Crystal record: Ge2SnTiO6 (Amm2)

This crystal was modelled from Pb2ZrTiO6 (Amm2; itself made from PbZrO3 by substitution) by replacing Zr by Sn, then replacing Pb by Ge.

We optimised the atoms and lattice with plane-wave PBE in VASP, keeping the symmetry. We then ran the hybrid HSEsol (VASP) on the result. For comparison we relaxed it with the machine-learned potential SevenNet-l3i5.

A machine-learned potential finds that this structure, once disturbed, distorts and gains at least 57 meV per atom.

Band gap (eV): PBE gives 1.38, HSEsol gives 2.46
Formation energy (eV/atom): PBE gives −1.715, SevenNet-l3i5 gives −1.692
Volume per atom (Å³): PBE gives 13.36, SevenNet-l3i5 gives 13.51
Mean electronic permittivity: PBE gives 5.78

In PBE the gap is indirect; the valence edge is mainly O p and Ge s; the conduction edge is mainly Sn s and Ti d.

At 0 K, PBE finds it unstable, with imaginary vibration at the zone centre (down to 195i cm⁻¹).

The crystal is orthorhombic (Amm2). Its primitive cell in JSON:
{"lattice_angstrom": [[7.7523, 0.0, 0.0], [0.0, 2.8587, 3.0134], [0.0, -2.8587, 3.0134]], "species": ["O", "O", "O", "O", "O", "O", "Ti", "Sn", "Ge", "Ge"], "fractional": [[0.0, 0.0558, 0.5723], [0.0, 0.5723, 0.0558], [0.7599, 0.5835, 0.5835], [0.5, 0.027, 0.5855], [0.5, 0.5855, 0.027], [0.2401, 0.5835, 0.5835], [0.0, 0.4875, 0.4875], [0.5, 0.5101, 0.5101], [0.7559, 0.9044, 0.9044], [0.2441, 0.9044, 0.9044]]}

Computing times, on virtual CPUs of a shared server
Method | k-points | One run
PBE (VASP) | 3×6×6 | 2.8 min on 1 CPU
LAK (VASP) | 3×6×6 | 3.4 min on 2 CPUs
HSEsol (VASP) | 2×3×3 | 2.6 min on 8 CPUs
SevenNet-l3i5 | n/a | under 1 s on 1 CPU
One run is the wall time to compute the 10-atom cell from scratch, at fixed geometry with those k-points, plus any analysis of its bands, orbitals and charges, which differs between methods.